Relaxed structures: Ti2CSi

In Ti2CSi, every Ti atom was replaced by Zr, Nb, Mo or Hf. Each began in the structure of Ti2CSi, and the atoms and the lattice relaxed within its symmetry.

Ti2CSi (P63/mmc), relaxed in HSE12 (our DFT code):
{"group": "P6_3/mmc", "cell": {"a": 3.022, "c": 12.731}, "sites": [["C", "2a", 0, 0, 0], ["Si", "2c", "1/3", "2/3", 0.25], ["Ti", "4f", "1/3", "2/3", 0.5913]]}

Zr2CSi (P63/mmc), relaxed in mBEEF (VASP):
{"group": "P6_3/mmc", "cell": {"a": 3.303, "c": 13.539}, "sites": [["C", "2a", 0, 0, 0], ["Si", "2c", "1/3", "2/3", 0.25], ["Zr", "4f", "1/3", "2/3", 0.5948]]}

Zr2CSi (P63/mmc), relaxed in HSE12 (our DFT code):
{"group": "P6_3/mmc", "cell": {"a": 3.296, "c": 13.564}, "sites": [["C", "2a", 0, 0, 0], ["Si", "2c", "1/3", "2/3", 0.25], ["Zr", "4f", "1/3", "2/3", 0.5942]]}

Nb2CSi (P63/mmc), relaxed in mBEEF (VASP):
{"group": "P6_3/mmc", "cell": {"a": 3.199, "c": 12.322}, "sites": [["C", "2a", 0, 0, 0], ["Nb", "4f", "1/3", "2/3", 0.5965], ["Si", "2c", "1/3", "2/3", 0.25]]}

Nb2CSi (P63/mmc), relaxed in HSE12 (our DFT code):
{"group": "P6_3/mmc", "cell": {"a": 3.205, "c": 12.269}, "sites": [["C", "2a", 0, 0, 0], ["Nb", "4f", "1/3", "2/3", 0.5964], ["Si", "2c", "1/3", "2/3", 0.25]]}

Mo2CSi (P63/mmc), relaxed in r2SCAN (our DFT code):
{"group": "P6_3/mmc", "cell": {"a": 3.104, "c": 12.276}, "sites": [["C", "2a", 0, 0, 0], ["Mo", "4f", "1/3", "2/3", 0.5935], ["Si", "2c", "1/3", "2/3", 0.25]]}

Mo2CSi (P63/mmc), relaxed in PBEsol (our DFT code):
{"group": "P6_3/mmc", "cell": {"a": 3.07, "c": 12.339}, "sites": [["C", "2a", 0, 0, 0], ["Mo", "4f", "1/3", "2/3", 0.5932], ["Si", "2c", "1/3", "2/3", 0.25]]}

Mo2CSi (P63/mmc), relaxed in mBEEF (VASP):
{"group": "P6_3/mmc", "cell": {"a": 3.074, "c": 12.317}, "sites": [["C", "2a", 0, 0, 0], ["Mo", "4f", "1/3", "2/3", 0.593], ["Si", "2c", "1/3", "2/3", 0.25]]}

Mo2CSi (P63/mmc), relaxed in HSE06 (our DFT code):
{"group": "P6_3/mmc", "cell": {"a": 3.082, "c": 12.249}, "sites": [["C", "2a", 0, 0, 0], ["Mo", "4f", "1/3", "2/3", 0.5924], ["Si", "2c", "1/3", "2/3", 0.25]]}

Mo2CSi (P63/mmc), relaxed in HSE12 (our DFT code):
{"group": "P6_3/mmc", "cell": {"a": 3.079, "c": 12.216}, "sites": [["C", "2a", 0, 0, 0], ["Mo", "4f", "1/3", "2/3", 0.5923], ["Si", "2c", "1/3", "2/3", 0.25]]}

Hf2CSi (P63/mmc), relaxed in mBEEF (VASP):
{"group": "P6_3/mmc", "cell": {"a": 3.235, "c": 13.318}, "sites": [["C", "2a", 0, 0, 0], ["Hf", "4f", "1/3", "2/3", 0.5945], ["Si", "2c", "1/3", "2/3", 0.25]]}

Hf2CSi (P63/mmc), relaxed in HSE12 (our DFT code):
{"group": "P6_3/mmc", "cell": {"a": 3.263, "c": 13.382}, "sites": [["C", "2a", 0, 0, 0], ["Hf", "4f", "1/3", "2/3", 0.5946], ["Si", "2c", "1/3", "2/3", 0.25]]}

Mo2CSi (P63/mmc), held on the lattice of Ti2CSi, relaxed in r2SCAN (our DFT code):
{"group": "P6_3/mmc", "cell": {"a": 3.047, "c": 12.789}, "sites": [["C", "2a", 0, 0, 0], ["Mo", "4f", "1/3", "2/3", 0.5933], ["Si", "2c", "1/3", "2/3", 0.25]]}

Mo2CSi (P63/mmc), held on the lattice of Ti2CSi, relaxed in PBEsol (our DFT code):
{"group": "P6_3/mmc", "cell": {"a": 3.019, "c": 12.754}, "sites": [["C", "2a", 0, 0, 0], ["Mo", "4f", "1/3", "2/3", 0.5932], ["Si", "2c", "1/3", "2/3", 0.25]]}

Mo2CSi (P63/mmc), held on the lattice of Ti2CSi, relaxed in mBEEF (VASP):
{"group": "P6_3/mmc", "cell": {"a": 3.036, "c": 12.743}, "sites": [["C", "2a", 0, 0, 0], ["Mo", "4f", "1/3", "2/3", 0.5927], ["Si", "2c", "1/3", "2/3", 0.25]]}

Mo2CSi (P63/mmc), held on the lattice of Ti2CSi, relaxed in HSE06 (our DFT code):
{"group": "P6_3/mmc", "cell": {"a": 3.028, "c": 12.756}, "sites": [["C", "2a", 0, 0, 0], ["Mo", "4f", "1/3", "2/3", 0.592], ["Si", "2c", "1/3", "2/3", 0.25]]}

Mo2CSi (P63/mmc), held on the lattice of Ti2CSi, relaxed in HSE12 (our DFT code):
{"group": "P6_3/mmc", "cell": {"a": 3.022, "c": 12.731}, "sites": [["C", "2a", 0, 0, 0], ["Mo", "4f", "1/3", "2/3", 0.5918], ["Si", "2c", "1/3", "2/3", 0.25]]}
